Hf3TiS8 (I-42m)

Hf3TiS8 was modelled from Hf3ZrO8 (I-42m; itself made from HfO2 by substitution) by replacing O by S, then replacing Zr by Ti.

We optimised the atoms and lattice with plane-wave PBEsol in VASP, keeping the symmetry. We then ran GLLB-SC (GPAW) on the result. For comparison we relaxed it with the machine-learned potential PET-OMAD-S.

Computing times, on virtual CPUs of a shared server
Method | k-points | One run
PBEsol (VASP) | 6×6×6 | not given
GLLB-SC (GPAW) | 6×6×6 | 5 min on 2 CPUs
PET-OMAD-S | n/a | under 1 s on 1 CPU
One run is the wall time to compute the 12-atom cell from scratch, at fixed geometry with those k-points, plus any analysis of its bands, orbitals and charges, which differs between methods.

A machine-learned potential finds that this structure, once disturbed, distorts and gains at least 164 meV per atom. The formation energy's elemental references include the S8 molecule.

Property | Method and value
Band gap (eV) | PBEsol gives 0.63, GLLB-SC gives 1.50
Formation energy (eV/atom) | PBEsol gives −1.308, PET-OMAD-S gives −1.309
Volume per atom (Å³) | PBEsol gives 19.49, PET-OMAD-S gives 19.57
Harmonic-mean hole mass (m_e) | PBEsol gives 0.48

In PBEsol the gap is direct; the valence edge is mainly S p; the conduction edge is mainly Ti d.

At 0 K, PET-OMAD-S finds it unstable, with imaginary vibration at the zone centre (down to 54i cm⁻¹).

data_Hf3TiS8
_symmetry_space_group_name_H-M 'I-42m'
_symmetry_Int_Tables_number 121
_cell_length_a 6.083
_cell_length_b 6.083
_cell_length_c 12.641
_cell_angle_alpha 90
_cell_angle_beta 90
_cell_angle_gamma 90
loop_
_atom_site_label
_atom_site_fract_x
_atom_site_fract_y
_atom_site_fract_z
S1 0.228 0.228 0.0952
S2 0.1989 0.1989 0.3416
Ti1 0 0 0
Hf1 0 0.5 0.25
Hf2 0 0 0.5

Hf has 8 S at 2.48 to 2.91 Å; Ti has 4 S at 2.30 Å.